Relaxed structures: BaAgZn2

Films of BaAgZn2 with (11-20) faces were cut to different thicknesses. Each has the bulk's composition, and bare surfaces. Indices refer to the conventional cell of the ordered crystal (R-3m). The in-plane lattice was held at the bulk's, and all atoms relaxed.

BaAgZn2 (R-3m), relaxed in PBEsol:
{"group": "R-3m", "cell": {"a": 4.491, "c": 16.904}, "sites": [["Ag", "3b", 0, 0, 0.5], ["Ba", "3a", 0, 0, 0], ["Zn", "6c", 0, 0, 0.1935]]}

The (11-20) surface of BaAgZn2 (R-3m), 4.5 Å film, relaxed in r2SCAN:
8
Lattice="7.7927 -0.0605 0 -2.4842 5.8352 0 0 0 15.244" pbc="T T F"
Ag -1.242 2.918 6.443
Ba 2.654 2.887 6.394
Zn 5.077 0.592 6.547
Zn 0.232 5.183 6.547
Zn 5.37 2.235 8.697
Zn -0.061 3.54 8.697
Ba 0 0 8.85
Ag 3.896 -0.03 8.801

The (11-20) surface of BaAgZn2 (R-3m), 4.5 Å film, relaxed in PBEsol:
8
Lattice="7.6582 0.0043 0 -2.3936 5.7225 0 0 0 15.244" pbc="T T F"
Zn 5.019 0.614 6.506
Ag -1.197 2.861 6.476
Ba 2.632 2.863 6.48
Zn 0.246 5.112 6.506
Zn 5.272 2.253 8.738
Zn -0.007 3.474 8.738
Ba 0 0 8.764
Ag 3.829 0.002 8.768

The (11-20) surface of BaAgZn2 (R-3m), 4.5 Å film, relaxed in r2SCAN+SOC:
8
Lattice="7.791 -0.0616 0 -2.4845 5.8341 0 0 0 15.244" pbc="T T F"
Ag -1.242 2.917 6.444
Ba 2.653 2.886 6.392
Zn 5.075 0.592 6.547
Zn 0.231 5.181 6.547
Zn 5.369 2.233 8.697
Zn -0.062 3.54 8.697
Ag 3.896 -0.031 8.8
Ba 0 0 8.852

The (11-20) surface of BaAgZn2 (R-3m), 6.7 Å film, relaxed in r2SCAN:
12
Lattice="7.7927 -0.0605 0 -2.4842 5.8352 0 0 0 17.488" pbc="T T F"
Ba 2.654 2.887 6.241
Zn 5.064 0.672 6.504
Zn 0.245 5.102 6.504
Ag -1.242 2.918 6.678
Ba 0 0 8.744
Ag 3.896 -0.03 8.744
Zn 5.027 2.313 8.744
Zn 0.281 3.462 8.744
Ag -1.242 2.918 10.81
Zn 5.064 0.672 10.984
Zn 0.245 5.102 10.984
Ba 2.654 2.887 11.247

The (11-20) surface of BaAgZn2 (R-3m), 6.7 Å film, relaxed in PBEsol:
12
Lattice="7.6582 0.0043 0 -2.3936 5.7225 0 0 0 17.488" pbc="T T F"
Ba 2.632 2.863 6.325
Zn 5.006 0.679 6.503
Zn 0.258 5.048 6.503
Ag -1.197 2.861 6.657
Ba 0 0 8.744
Ag 3.829 0.002 8.744
Zn 4.986 2.328 8.744
Zn 0.279 3.399 8.744
Ag -1.197 2.861 10.831
Zn 5.006 0.679 10.985
Zn 0.258 5.048 10.985
Ba 2.632 2.863 11.163

The (11-20) surface of BaAgZn2 (R-3m), 6.7 Å film, relaxed in r2SCAN+SOC:
12
Lattice="7.791 -0.0616 0 -2.4845 5.8341 0 0 0 17.488" pbc="T T F"
Ba 2.653 2.886 6.241
Zn 5.063 0.672 6.505
Zn 0.244 5.101 6.505
Ag -1.242 2.917 6.679
Ba 0 0 8.744
Ag 3.896 -0.031 8.744
Zn 5.027 2.311 8.744
Zn 0.279 3.462 8.744
Ag -1.242 2.917 10.809
Zn 5.063 0.672 10.983
Zn 0.244 5.101 10.983
Ba 2.653 2.886 11.247

The (11-20) surface of BaAgZn2 (R-3m), 9.0 Å film, relaxed in r2SCAN:
16
Lattice="7.7927 -0.0605 0 -2.4842 5.8352 0 0 0 19.732" pbc="T T F"
Ba 2.654 2.887 6.093
Ag -1.242 2.918 6.537
Zn 4.971 0.636 6.586
Zn 0.338 5.139 6.586
Ba 0 0 8.691
Zn 5.147 2.24 8.658
Zn 0.161 3.535 8.658
Ag 3.896 -0.03 8.961
Ag -1.242 2.918 10.771
Ba 2.654 2.887 11.041
Zn 5.3 0.587 11.074
Zn 0.009 5.188 11.074
Zn 5.476 2.191 13.146
Zn -0.168 3.584 13.146
Ag 3.896 -0.03 13.195
Ba 0 0 13.639

The (11-20) surface of BaAgZn2 (R-3m), 9.0 Å film, relaxed in PBEsol:
16
Lattice="7.6582 0.0043 0 -2.3936 5.7225 0 0 0 19.732" pbc="T T F"
Ba 2.632 2.863 6.235
Zn 4.938 0.643 6.581
Ag -1.197 2.861 6.556
Zn 0.327 5.083 6.581
Ba 0 0 8.693
Zn 5.082 2.267 8.689
Zn 0.182 3.46 8.689
Ag 3.829 0.002 8.926
Ag -1.197 2.861 10.806
Zn 5.208 0.601 11.043
Ba 2.632 2.863 11.039
Zn 0.056 5.126 11.043
Ag 3.829 0.002 13.176
Zn 5.353 2.224 13.151
Zn -0.088 3.503 13.151
Ba 0 0 13.497

The (11-20) surface of BaAgZn2 (R-3m), 9.0 Å film, relaxed in r2SCAN+SOC:
16
Lattice="7.791 -0.0616 0 -2.4845 5.8341 0 0 0 19.732" pbc="T T F"
Ba 2.653 2.886 6.094
Ag -1.242 2.917 6.538
Zn 4.97 0.636 6.587
Zn 0.337 5.137 6.587
Ba 0 0 8.691
Zn 5.147 2.238 8.659
Zn 0.159 3.534 8.659
Ag 3.896 -0.031 8.96
Ag -1.242 2.917 10.772
Ba 2.653 2.886 11.041
Zn 5.297 0.586 11.073
Zn 0.009 5.186 11.073
Zn 5.474 2.189 13.145
Zn -0.168 3.584 13.145
Ag 3.896 -0.031 13.194
Ba 0 0 13.638
